Relaxed structures: LaSc3Co4Ge2Si2

Biaxial strain was applied to LaSc3Co4Ge2Si2 in the (001) plane. Positive strain is tensile. Indices refer to the conventional cell of the ordered crystal (I4mm). The atoms and the rest of the lattice relaxed, so that the only stress is the imposed one.

LaSc3Co4Ge2Si2 (I4mm), relaxed in r2SCAN+SOC:
{"group": "I4mm", "cell": {"a": 5.446, "c": 13.731}, "sites": [["Co", "8c", 0.2478, 0.2478, 0.8504], ["Ge", "4b", 0, 0.5, 0.2484], ["La", "2a", 0, 0, 0.6685], ["Sc", "2a", 0, 0, 0.2025], ["Sc", "4b", 0, 0.5, 0.4898], ["Si", "2a", 0, 0, 0.4396], ["Si", "2a", 0, 0, 0.9468]]}

LaSc3Co4Ge2Si2 (I4mm), -1% biaxial strain in the (001) plane, relaxed in r2SCAN:
{"group": "I4mm", "cell": {"a": 5.395, "c": 13.893}, "sites": [["Co", "8c", 0.2479, 0.2479, 0.8505], ["Ge", "4b", 0, 0.5, 0.2494], ["La", "2a", 0, 0, 0.6673], ["Sc", "2a", 0, 0, 0.2019], ["Sc", "4b", 0, 0.5, 0.4902], ["Si", "2a", 0, 0, 0.4395], ["Si", "2a", 0, 0, 0.9455]]}

LaSc3Co4Ge2Si2 (I4mm), -1% biaxial strain in the (001) plane, relaxed in PBEsol:
{"group": "I4mm", "cell": {"a": 5.417, "c": 13.256}, "sites": [["Co", "8c", 0.2462, 0.2462, 0.8502], ["Ge", "4b", 0, 0.5, 0.2454], ["La", "2a", 0, 0, 0.6669], ["Sc", "2a", 0, 0, 0.1954], ["Sc", "4b", 0, 0.5, 0.4954], ["Si", "2a", 0, 0, 0.4382], ["Si", "2a", 0, 0, 0.9524]]}

LaSc3Co4Ge2Si2 (I4mm), -2% biaxial strain in the (001) plane, relaxed in r2SCAN:
{"group": "I4mm", "cell": {"a": 5.341, "c": 14.065}, "sites": [["Co", "8c", 0.248, 0.248, 0.8505], ["Ge", "4b", 0, 0.5, 0.2504], ["La", "2a", 0, 0, 0.6661], ["Sc", "2a", 0, 0, 0.2012], ["Sc", "4b", 0, 0.5, 0.4907], ["Si", "2a", 0, 0, 0.4393], ["Si", "2a", 0, 0, 0.9443]]}

LaSc3Co4Ge2Si2 (I4mm), -2% biaxial strain in the (001) plane, relaxed in PBEsol:
{"group": "I4mm", "cell": {"a": 5.362, "c": 13.622}, "sites": [["Co", "8c", 0.2469, 0.2469, 0.8502], ["Ge", "4b", 0, 0.5, 0.2474], ["La", "2a", 0, 0, 0.6661], ["Sc", "2a", 0, 0, 0.1973], ["Sc", "4b", 0, 0.5, 0.4941], ["Si", "2a", 0, 0, 0.4395], ["Si", "2a", 0, 0, 0.9488]]}

LaSc3Co4Ge2Si2 (I4mm), -3% biaxial strain in the (001) plane, relaxed in r2SCAN:
{"group": "I4mm", "cell": {"a": 5.286, "c": 14.236}, "sites": [["Co", "8c", 0.2482, 0.2482, 0.8507], ["Ge", "4b", 0, 0.5, 0.2514], ["La", "2a", 0, 0, 0.6651], ["Sc", "2a", 0, 0, 0.2005], ["Sc", "4b", 0, 0.5, 0.4912], ["Si", "2a", 0, 0, 0.4391], ["Si", "2a", 0, 0, 0.9429]]}

LaSc3Co4Ge2Si2 (I4mm), -3% biaxial strain in the (001) plane, relaxed in PBEsol:
{"group": "I4mm", "cell": {"a": 5.308, "c": 13.828}, "sites": [["Co", "8c", 0.2472, 0.2472, 0.8502], ["Ge", "4b", 0, 0.5, 0.2484], ["La", "2a", 0, 0, 0.665], ["Sc", "2a", 0, 0, 0.1969], ["Sc", "4b", 0, 0.5, 0.4944], ["Si", "2a", 0, 0, 0.4398], ["Si", "2a", 0, 0, 0.9472]]}

LaSc3Co4Ge2Si2 (I4mm), -3% biaxial strain in the (001) plane, relaxed in r2SCAN+SOC:
{"group": "I4mm", "cell": {"a": 5.283, "c": 14.247}, "sites": [["Co", "8c", 0.2482, 0.2482, 0.8507], ["Ge", "4b", 0, 0.5, 0.2514], ["La", "2a", 0, 0, 0.665], ["Sc", "2a", 0, 0, 0.2006], ["Sc", "4b", 0, 0.5, 0.4912], ["Si", "2a", 0, 0, 0.4391], ["Si", "2a", 0, 0, 0.9428]]}

LaSc3Co4Ge2Si2 (I4mm), -3% biaxial strain in the (001) plane, other dimensions held, relaxed in r2SCAN:
{"group": "I4mm", "cell": {"a": 5.286, "c": 13.716}, "sites": [["Co", "8c", 0.2471, 0.2471, 0.8503], ["Ge", "4b", 0, 0.5, 0.2478], ["La", "2a", 0, 0, 0.6645], ["Sc", "2a", 0, 0, 0.1965], ["Sc", "4b", 0, 0.5, 0.4947], ["Si", "2a", 0, 0, 0.4397], ["Si", "2a", 0, 0, 0.9482]]}

LaSc3Co4Ge2Si2 (I4mm), -3% biaxial strain in the (001) plane, other dimensions held, relaxed in PBEsol:
{"group": "I4mm", "cell": {"a": 5.308, "c": 13.014}, "sites": [["Co", "8c", 0.2445, 0.2445, 0.8501], ["Ge", "4b", 0, 0.5, 0.2429], ["La", "2a", 0, 0, 0.6634], ["Sc", "2a", 0, 0, 0.1903], ["Sc", "4b", 0, 0.5, 0.0006], ["Si", "2a", 0, 0, 0.4373], ["Si", "2a", 0, 0, 0.9571]]}
